Relaxed structures: RuCoCu2Al6

Films of RuCoCu2Al6 with (11-20) faces were cut to different thicknesses. Each has the bulk's composition, and bare surfaces. The in-plane lattice was held at the bulk's, and all atoms relaxed.

The (11-20) surface of RuCoCu2Al6 (P3m1), 4.1 Å film, relaxed in r2SCAN:
20
Lattice="9.9777 0 0 0 7.0959 0 0 0 15.0444" pbc="T T F"
Al 5.165 5.783 6.394
Al 9.901 5.831 6.374
Cu 4.298 1.221 6.517
Cu 9.201 1.243 6.475
Al 3.271 3.525 6.507
Al 8.115 3.541 6.476
Al 1.815 1.313 6.604
Al 6.74 1.283 6.61
Ru 0.689 3.525 6.744
Co 5.683 3.484 6.756
Co 5.683 7.032 8.288
Ru 0.689 7.073 8.3
Al 6.74 4.831 8.434
Al 1.815 4.861 8.44
Cu 4.298 4.769 8.527
Al 3.271 7.073 8.537
Cu 9.201 4.791 8.569
Al 8.115 7.089 8.569
Al 5.165 2.235 8.65
Al 9.901 2.283 8.67

The (11-20) surface of RuCoCu2Al6 (P3m1), 4.1 Å film, relaxed in PBEsol:
20
Lattice="9.9681 0 0 0 7.0819 0 0 0 15.0444" pbc="T T F"
Al 5.2 5.755 6.366
Al 9.871 5.837 6.367
Cu 4.294 1.222 6.535
Cu 9.198 1.249 6.472
Al 3.262 3.525 6.499
Al 8.099 3.539 6.474
Al 1.806 1.312 6.601
Al 6.739 1.259 6.571
Ru 0.68 3.528 6.738
Co 5.675 3.463 6.775
Co 5.675 7.004 8.269
Ru 0.68 7.069 8.306
Al 1.806 4.853 8.444
Cu 4.294 4.763 8.51
Al 6.739 4.8 8.473
Al 3.262 7.066 8.545
Cu 9.198 4.79 8.572
Al 8.099 7.08 8.57
Al 5.2 2.214 8.678
Al 9.871 2.296 8.677

The (11-20) surface of RuCoCu2Al6 (P3m1), 6.1 Å film, relaxed in r2SCAN:
30
Lattice="9.9777 0 0 0 7.0959 0 0 0 17.0887" pbc="T T F"
Al 3.227 3.572 6.437
Al 8.097 3.586 6.449
Ru 0.663 3.526 6.465
Al 5.209 5.847 6.51
Al 0.122 5.888 6.46
Cu 4.289 1.184 6.569
Cu 9.196 1.2 6.579
Al 1.795 1.27 6.617
Al 6.72 1.273 6.627
Co 5.653 3.508 6.608
Ru 0.717 0.006 8.544
Al 5.113 2.365 8.544
Al 0.132 2.462 8.544
Al 1.699 4.661 8.544
Cu 4.219 4.716 8.544
Al 6.675 4.668 8.544
Cu 9.156 4.758 8.544
Al 3.243 7.013 8.544
Co 5.689 7.048 8.544
Al 8.113 7.033 8.544
Cu 4.289 1.184 10.519
Cu 9.196 1.2 10.51
Al 1.795 1.27 10.472
Al 6.72 1.273 10.462
Co 5.653 3.508 10.481
Ru 0.663 3.526 10.624
Al 8.097 3.586 10.639
Al 5.209 5.847 10.579
Al 0.122 5.888 10.629
Al 3.227 3.572 10.651

The (11-20) surface of RuCoCu2Al6 (P3m1), 6.1 Å film, relaxed in PBEsol:
30
Lattice="9.9681 0 0 0 7.0819 0 0 0 17.0887" pbc="T T F"
Al 3.225 3.568 6.431
Al 8.093 3.586 6.446
Al 0.093 5.886 6.444
Ru 0.666 3.523 6.479
Al 5.209 5.839 6.501
Cu 4.289 1.179 6.56
Cu 9.194 1.203 6.572
Al 1.795 1.268 6.622
Al 6.721 1.271 6.629
Co 5.648 3.499 6.618
Al 5.079 2.35 8.544
Al 0.104 2.44 8.544
Al 1.703 4.64 8.544
Cu 4.223 4.707 8.544
Al 6.677 4.652 8.544
Cu 9.156 4.751 8.544
Al 3.244 6.998 8.544
Co 5.686 7.03 8.544
Al 8.113 7.024 8.544
Ru 0.721 7.074 8.544
Cu 4.289 1.179 10.528
Cu 9.194 1.203 10.517
Al 1.795 1.268 10.467
Al 6.721 1.271 10.459
Co 5.648 3.499 10.471
Ru 0.666 3.523 10.61
Al 8.093 3.586 10.643
Al 5.209 5.839 10.588
Al 0.093 5.886 10.644
Al 3.225 3.568 10.658

The (11-20) surface of RuCoCu2Al6 (P3m1), 8.2 Å film, relaxed in r2SCAN:
40
Lattice="9.9777 0 0 0 7.0959 0 0 0 19.1331" pbc="T T F"
Al 9.823 5.887 6.388
Cu 9.202 1.271 6.536
Ru 0.681 3.602 6.532
Al 3.259 3.562 6.475
Al 8.087 3.58 6.456
Al 5.224 5.817 6.511
Cu 4.304 1.215 6.588
Al 1.786 1.331 6.566
Al 6.727 1.305 6.614
Co 5.652 3.51 6.662
Ru 0.709 7.038 8.391
Al 3.236 7.041 8.502
Co 5.69 7.065 8.486
Al 8.118 7.057 8.53
Al 0.23 2.395 8.585
Al 5.196 2.364 8.62
Al 1.741 4.66 8.576
Cu 4.243 4.698 8.608
Al 6.697 4.678 8.557
Cu 9.173 4.708 8.608
Cu 4.243 1.15 10.525
Cu 9.173 1.16 10.525
Al 0.23 5.943 10.548
Al 5.196 5.912 10.513
Al 1.741 1.112 10.557
Al 6.697 1.13 10.576
Al 3.236 3.493 10.631
Co 5.69 3.517 10.648
Al 8.118 3.51 10.603
Ru 0.709 3.49 10.743
Cu 4.304 4.763 12.545
Al 6.727 4.853 12.519
Co 5.652 7.058 12.471
Ru 0.681 0.054 12.601
Al 5.224 2.269 12.622
Cu 9.202 4.819 12.597
Al 1.786 4.879 12.567
Al 3.259 0.014 12.659
Al 8.087 0.032 12.677
Al 9.823 2.339 12.745

The (11-20) surface of RuCoCu2Al6 (P3m1), 8.2 Å film, relaxed in PBEsol:
40
Lattice="9.9681 0 0 0 7.0819 0 0 0 19.1331" pbc="T T F"
Al 9.811 5.887 6.368
Cu 9.2 1.275 6.536
Ru 0.675 3.596 6.549
Al 3.248 3.565 6.471
Al 8.079 3.58 6.456
Al 5.222 5.813 6.5
Cu 4.3 1.215 6.587
Al 1.784 1.328 6.562
Al 6.726 1.297 6.611
Co 5.644 3.502 6.669
Ru 0.708 7.016 8.392
Al 3.234 7.026 8.502
Co 5.685 7.048 8.489
Al 8.115 7.045 8.534
Al 0.214 2.38 8.589
Al 5.179 2.353 8.621
Al 1.745 4.645 8.584
Cu 4.244 4.687 8.602
Al 6.696 4.667 8.562
Cu 9.17 4.699 8.601
Al 1.745 1.104 10.549
Cu 4.244 1.146 10.532
Cu 9.17 1.158 10.532
Al 0.214 5.921 10.544
Al 5.179 5.894 10.512
Al 6.696 1.126 10.571
Al 3.234 3.485 10.631
Co 5.685 3.507 10.644
Al 8.115 3.504 10.599
Ru 0.708 3.475 10.741
Cu 4.3 4.756 12.546
Al 6.726 4.838 12.522
Co 5.644 7.043 12.464
Ru 0.675 0.055 12.584
Al 5.222 2.272 12.633
Cu 9.2 4.816 12.597
Al 1.784 4.869 12.571
Al 3.248 0.024 12.662
Al 8.079 0.039 12.677
Al 9.811 2.346 12.765
